Relaxed structures: FeNiTe

In a sheet of FeNiTe, one Fe atom in 8 was replaced by Mn or Co. All runs used one cell of 24 atoms, in which the atoms and the in-plane lattice relaxed.

A sheet of FeNiTe, spin-polarized, relaxed in r2SCAN:
24
Lattice="8.0669 0 0 -4.0334 6.9861 0 0 0 17.6227" pbc="T T F"
Te 2.017 1.164 6.538
Te 6.05 1.164 6.538
Te 0 4.657 6.538
Te 4.033 4.657 6.538
Ni 0 0 7.579
Ni 4.033 0 7.579
Ni -2.017 3.493 7.579
Ni 2.017 3.493 7.579
Fe 0 2.329 8.37
Fe 4.033 2.329 8.37
Fe -2.017 5.822 8.37
Fe 2.017 5.822 8.37
Fe 2.017 1.164 9.253
Fe 6.05 1.164 9.253
Fe 0 4.657 9.253
Fe 4.033 4.657 9.253
Ni 0 0 10.043
Ni 4.033 0 10.043
Ni -2.017 3.493 10.043
Ni 2.017 3.493 10.043
Te 0 2.329 11.085
Te 4.033 2.329 11.085
Te -2.017 5.822 11.085
Te 2.017 5.822 11.085

A sheet of FeNiTe, spin-polarized, relaxed in PBEsol:
24
Lattice="7.9369 0 0 -3.9684 6.8736 0 0 0 17.6227" pbc="T T F"
Te 1.984 1.146 6.573
Te 5.953 1.146 6.573
Te 0 4.582 6.573
Te 3.968 4.582 6.573
Ni 0 0 7.588
Ni 3.968 0 7.588
Ni -1.984 3.437 7.588
Ni 1.984 3.437 7.588
Fe 0 2.291 8.44
Fe 3.968 2.291 8.44
Fe -1.984 5.728 8.44
Fe 1.984 5.728 8.44
Fe 1.984 1.146 9.183
Fe 5.953 1.146 9.183
Fe 0 4.582 9.183
Fe 3.968 4.582 9.183
Ni 0 0 10.034
Ni 3.968 0 10.034
Ni -1.984 3.437 10.034
Ni 1.984 3.437 10.034
Te 0 2.291 11.049
Te 3.968 2.291 11.049
Te -1.984 5.728 11.049
Te 1.984 5.728 11.049

Mn substituting for Fe in a sheet of FeNiTe, 1 in 8, spin-polarized, relaxed in r2SCAN:
24
Lattice="8.0879 0 0 -4.044 7.0044 0 0 0 17.6227" pbc="T T F"
Te 6.066 1.145 6.533
Te 2.022 1.167 6.544
Te 0.02 4.681 6.533
Te 4.024 4.681 6.533
Ni -2.022 3.502 7.52
Ni 0.013 0.007 7.607
Ni 4.031 0.007 7.607
Ni 2.022 3.487 7.607
Fe -0.045 2.361 8.341
Fe 4.089 2.361 8.341
Fe -2.022 5.785 8.341
Fe 2.022 5.837 8.388
Fe 6.066 1.16 9.245
Fe 0.006 4.673 9.245
Fe 4.037 4.673 9.245
Mn 2.022 1.167 9.333
Ni -2.022 3.502 10.009
Ni 2.022 3.527 10.067
Ni 0.022 6.992 10.067
Ni 4.022 6.992 10.067
Te -0.011 2.341 11.065
Te 4.055 2.341 11.065
Te -2.022 5.825 11.065
Te 2.022 5.837 11.107

Mn substituting for Fe in a sheet of FeNiTe, 1 in 8, spin-polarized, relaxed in PBEsol:
24
Lattice="7.9471 0 0 -3.9736 6.8824 0 0 0 17.6227" pbc="T T F"
Te 1.987 1.147 6.605
Te 5.96 1.14 6.567
Te 0.006 4.592 6.567
Te 3.968 4.592 6.567
Ni -1.987 3.441 7.555
Ni 1.987 3.445 7.601
Ni 0.003 6.881 7.601
Ni 3.97 6.881 7.601
Fe -0.008 2.299 8.422
Fe 3.981 2.299 8.422
Fe -1.987 5.726 8.422
Fe 1.987 5.735 8.448
Fe 5.96 1.148 9.176
Fe -0.001 4.588 9.176
Fe 3.974 4.588 9.176
Mn 1.987 1.147 9.265
Ni -1.987 3.441 10.006
Ni 1.987 3.45 10.039
Ni 0.007 6.878 10.039
Ni 3.966 6.878 10.039
Te -0.006 2.298 11.035
Te 3.98 2.298 11.035
Te -1.987 5.728 11.035
Te 1.987 5.735 11.071

Mn substituting for Fe in a sheet of FeNiTe, 1 in 8, spin-polarized, relaxed in HSE06 (doubtful: the cells may differ in a second way, such as a distortion that only some of them made, so their differences needn't come from the stated change):
24
Lattice="8.2566 0 0 -4.1283 7.1504 0 0 0 17.6227" pbc="T T F"
Te 6.192 1.137 6.54
Te 0.048 4.795 6.54
Te 4.081 4.795 6.54
Te 2.064 1.192 6.582
Ni -2.064 3.575 7.383
Ni 0.026 0.015 7.628
Ni 4.103 0.015 7.628
Ni 2.064 3.546 7.628
Fe -0.01 2.389 8.24
Fe 4.138 2.389 8.24
Fe -2.064 5.947 8.24
Fe 2.064 5.959 8.373
Fe 6.192 1.11 9.31
Fe 0.07 4.808 9.31
Fe 4.058 4.808 9.31
Mn 2.064 1.192 9.42
Ni -2.064 3.575 9.852
Ni 2.064 3.677 10.143
Ni 0.088 7.1 10.143
Ni 4.04 7.1 10.143
Te -0.035 2.404 11.031
Te 4.163 2.404 11.031
Te -2.064 5.919 11.031
Te 2.064 5.959 11.188

Co substituting for Fe in a sheet of FeNiTe, 1 in 8, spin-polarized, relaxed in r2SCAN:
24
Lattice="8.0607 0 0 -4.0303 6.9807 0 0 0 17.6227" pbc="T T F"
Te 2.015 1.163 6.507
Te 6.045 1.161 6.538
Te 0.002 4.655 6.538
Te 4.028 4.655 6.538
Ni 0.012 0.007 7.588
Ni 4.018 0.007 7.588
Ni -2.015 3.49 7.616
Ni 2.015 3.477 7.588
Fe 0 2.327 8.372
Fe 4.03 2.327 8.372
Fe -2.015 5.817 8.372
Fe 2.015 5.817 8.381
Co 2.015 1.163 9.178
Fe 6.046 1.169 9.25
Fe -0.005 4.651 9.25
Fe 4.036 4.651 9.25
Ni -2.015 3.49 10.087
Ni 2.015 3.51 10.06
Ni 0.017 6.971 10.06
Ni 4.013 6.971 10.06
Te 0.018 2.317 11.064
Te 4.013 2.317 11.064
Te -2.015 5.838 11.064
Te 2.015 5.817 11.088

Co substituting for Fe in a sheet of FeNiTe, 1 in 8, spin-polarized, relaxed in PBEsol:
24
Lattice="7.9264 0 0 -3.9632 6.8645 0 0 0 17.6227" pbc="T T F"
Te 1.982 1.144 6.502
Te 5.945 1.151 6.59
Te -0.006 4.573 6.59
Te 3.969 4.573 6.59
Ni 0.018 0.01 7.588
Ni 3.945 0.01 7.588
Ni -1.982 3.432 7.639
Ni 1.982 3.412 7.588
Fe 1.982 5.72 8.403
Fe -0.008 2.293 8.472
Fe 3.972 2.293 8.472
Fe -1.982 5.711 8.472
Co 1.982 1.144 9.003
Fe 5.945 1.134 9.198
Fe 0.009 4.581 9.198
Fe 3.955 4.581 9.198
Ni 0.03 0.018 10.033
Ni 3.933 0.018 10.033
Ni 1.982 3.397 10.033
Ni -1.982 3.432 10.078
Te 1.982 5.72 11.004
Te 0.003 2.286 11.066
Te 3.96 2.286 11.066
Te -1.982 5.724 11.066
